Crystal record: CoAgInSb (P2/m)

CoAgInSb was modelled from CoAuInSb (Pmn21; itself made from NiGe by substitution) by rearranging the In and Sb atoms into a pattern of space group Pm, then replacing Au by Ag.

How was it computed?
Structure relaxed by r2SCAN in the program VASP. Relaxed separately: PBEsol (VASP) and the machine-learned potential SevenNet-0.

Computing times, on virtual CPUs of a shared Intel Xeon server
Method | k-points | One run
r2SCAN (VASP) | 7×9×5 | not given
r2SCAN (GPAW) | 7×9×5 | 5.8 min on 8 CPUs
PBEsol (VASP) | 7×9×5 | not given
mBEEF (VASP) | 7×9×5 | not given
SevenNet-0 | n/a | under 1 s on 1 CPU
PBEsol+DMFT (w2dynamics) | 8×6×6 | not given
One run is the wall time to compute the 8-atom cell from scratch, at fixed geometry with those k-points, plus any analysis of its bands, orbitals and charges, which differs between methods. DMFT's k-points and times are for primitive cells, which can have fewer atoms, and one run covers its bands and all the iterations of its loop.

The properties listed below are for a state with no moment on Co. The density of states is a broadened average over interpolated bands, and can be 20% or more from the value at the Fermi level itself.

Where are the atoms?
The crystal is monoclinic (P2/m). Its primitive cell in JSON:
{"lattice_angstrom": [[0.0, 5.3466, -0.1575], [-4.0327, 0.0, 0.0], [0.0, -0.2246, 7.3288]], "species": ["Co", "Co", "In", "In", "Sb", "Sb", "Ag", "Ag"], "fractional": [[0.25, 0.5, 0.25], [0.75, 0.0, 0.75], [0.4634, 0.0, 0.0878], [0.0366, 0.0, 0.4122], [0.5349, 0.5, 0.5769], [0.9651, 0.5, 0.9231], [0.25, 0.0, 0.75], [0.75, 0.5, 0.25]]}

What does the calculation predict?
Property | r2SCAN | PBEsol | SevenNet-0
Formation energy (eV/atom) | 0.170 | 0.092 | 0.124
Volume per atom (Å³) | 19.73 | 19.22 | 20.40
Bulk modulus (GPa) | n/a | n/a | 79
Density of states at E_F (states/eV per atom) | 0.54 | 0.58 | n/a

It has no band gap in r2SCAN, and the states at the Fermi level are mainly Co d. Dynamical mean-field theory (PBEsol+DMFT in w2dynamics; U = 7.3 eV and J = 0.88 eV on Co d; a static U of 2 eV on Sb p) describes the paramagnet at 600 K. Such results depend on U and J, and some true Mott insulators stay metals. The paramagnet is a Fermi liquid. It has a mass enhancement of 1.4 and no large unscreened d moment.

What is known of its stability?
At 0 K, SevenNet-0 finds a vibration that is very soft or unstable. In r2SCAN it is unstable against its elements.